Relaxed structures: YSc2Ge4

In YSc2Ge4, every Sc atom was replaced by Ti or Zr. Each began in the structure of YSc2Ge4, and the atoms and the lattice relaxed within its symmetry.

YSc2Ge4 (Immm), relaxed in r2SCAN:
{"group": "Immm", "cell": {"a": 3.88, "b": 4.071, "c": 17.693}, "sites": [["Ge", "4i", 0, 0, 0.4304], ["Ge", "4j", 0, 0.5, 0.1648], ["Sc", "4j", 0, 0.5, 0.3192], ["Y", "2a", 0, 0, 0]]}

YSc2Ge4 (Immm), relaxed in HSE06:
{"group": "Immm", "cell": {"a": 3.873, "b": 4.07, "c": 17.671}, "sites": [["Ge", "4i", 0, 0, 0.4305], ["Ge", "4j", 0, 0.5, 0.1649], ["Sc", "4j", 0, 0.5, 0.3192], ["Y", "2a", 0, 0, 0]]}

YTi2Ge4 (Immm), unstable to distortion according to a learned potential, relaxed in PBEsol:
{"group": "Immm", "cell": {"a": 3.7, "b": 3.774, "c": 18.044}, "sites": [["Ge", "4i", 0, 0, 0.4242], ["Ge", "4j", 0, 0.5, 0.1727], ["Ti", "4j", 0, 0.5, 0.3148], ["Y", "2a", 0, 0, 0]]}

YTi2Ge4 (Immm), unstable to distortion according to a learned potential, relaxed in HSE06:
{"group": "Immm", "cell": {"a": 3.688, "b": 3.804, "c": 18.346}, "sites": [["Ge", "4i", 0, 0, 0.422], ["Ge", "4j", 0, 0.5, 0.1735], ["Ti", "4j", 0, 0.5, 0.3144], ["Y", "2a", 0, 0, 0]]}

YZr2Ge4 (Immm), relaxed in PBEsol:
{"group": "Immm", "cell": {"a": 3.798, "b": 3.897, "c": 18.539}, "sites": [["Ge", "4i", 0, 0, 0.4289], ["Ge", "4j", 0, 0.5, 0.1658], ["Y", "2a", 0, 0, 0], ["Zr", "4j", 0, 0.5, 0.3134]]}

YZr2Ge4 (Immm), relaxed in HSE06:
{"group": "Immm", "cell": {"a": 3.778, "b": 3.98, "c": 18.701}, "sites": [["Ge", "4i", 0, 0, 0.4273], ["Ge", "4j", 0, 0.5, 0.1675], ["Y", "2a", 0, 0, 0], ["Zr", "4j", 0, 0.5, 0.3148]]}

YTi2Ge4 (Immm), held on the lattice of YSc2Ge4, relaxed in r2SCAN:
{"group": "Immm", "cell": {"a": 3.88, "b": 4.071, "c": 17.694}, "sites": [["Ge", "4i", 0, 0, 0.4251], ["Ge", "4j", 0, 0.5, 0.1747], ["Ti", "4j", 0, 0.5, 0.3206], ["Y", "2a", 0, 0, 0]]}

YTi2Ge4 (Immm), held on the lattice of YSc2Ge4, relaxed in PBEsol:
{"group": "Immm", "cell": {"a": 3.861, "b": 4.008, "c": 17.557}, "sites": [["Ge", "4i", 0, 0, 0.4259], ["Ge", "4j", 0, 0.5, 0.1742], ["Ti", "4j", 0, 0.5, 0.3206], ["Y", "2a", 0, 0, 0]]}

YTi2Ge4 (Immm), held on the lattice of YSc2Ge4, relaxed in HSE06:
{"group": "Immm", "cell": {"a": 3.873, "b": 4.07, "c": 17.671}, "sites": [["Ge", "4i", 0, 0, 0.4251], ["Ge", "4j", 0, 0.5, 0.1752], ["Ti", "4j", 0, 0.5, 0.3209], ["Y", "2a", 0, 0, 0]]}
